Orthorhombic CdSc2S4 from first principles

This crystal was built from CdAl2S4 (I-4) by replacing Al by Sc, then rearranging the Sc and Cd atoms into a pattern of space group Aem2.

How was it computed?
The geometry is from LDA (VASP, 450 eV cutoff) under symmetry constraints. Single-point runs followed with the hybrid HSE06 (VASP). Values from the machine-learned potential MACE-MPA-0 follow a separate relaxation.

Computing times, on virtual CPUs of a shared server
Method | k-points | One run
LDA (VASP) | 4×4×3 | 4.1 min on 2 CPUs
HSE06 (VASP) | 2×2×2 | 7.9 min on 8 CPUs
MACE-MPA-0 | n/a | under 1 s on 1 CPU
One run is the wall time to compute the 14-atom cell from scratch, at fixed geometry with those k-points, plus any analysis of its bands, orbitals and charges, which differs between methods.

The formation energy's elemental references include the S8 molecule.

What does the calculation predict?
Method | Band gap (eV) | Formation energy (eV/atom) | Volume per atom (Å³) | Bulk modulus (GPa)
LDA | 2.17 | −1.377 | 24.49 | n/a
HSE06 | 3.25 | n/a | n/a | n/a
MACE-MPA-0 | n/a | −1.325 | 27.50 | 25

In LDA the gap is indirect; the valence edge is mainly S p; the conduction edge is mainly Sc d.

What has been measured?
A sample of this composition has been made, with a cell that fits Fd-3m (quoted by Brik et al., 2014).

What is known of its stability?
At 0 K, MACE-MPA-0 finds no imaginary vibration at the zone centre. In LDA another ordering, of space group Ama2, lies 115 meV/atom lower.

Where are the atoms?
data_CdSc2S4
_symmetry_space_group_name_H-M 'Aem2'
_symmetry_Int_Tables_number 39
_cell_length_a 7.733
_cell_length_b 7.998
_cell_length_c 11.085
_cell_angle_alpha 90
_cell_angle_beta 90
_cell_angle_gamma 90
loop_
_atom_site_label
_atom_site_fract_x
_atom_site_fract_y
_atom_site_fract_z
Sc1 0.7401 0.25 0.2494
Sc2 0 0 0.0033
Cd1 0.5 0 0.4913
S1 0.2453 0.0068 0.1344
S2 0.0015 0.25 0.877
S3 0.477 0.25 0.3601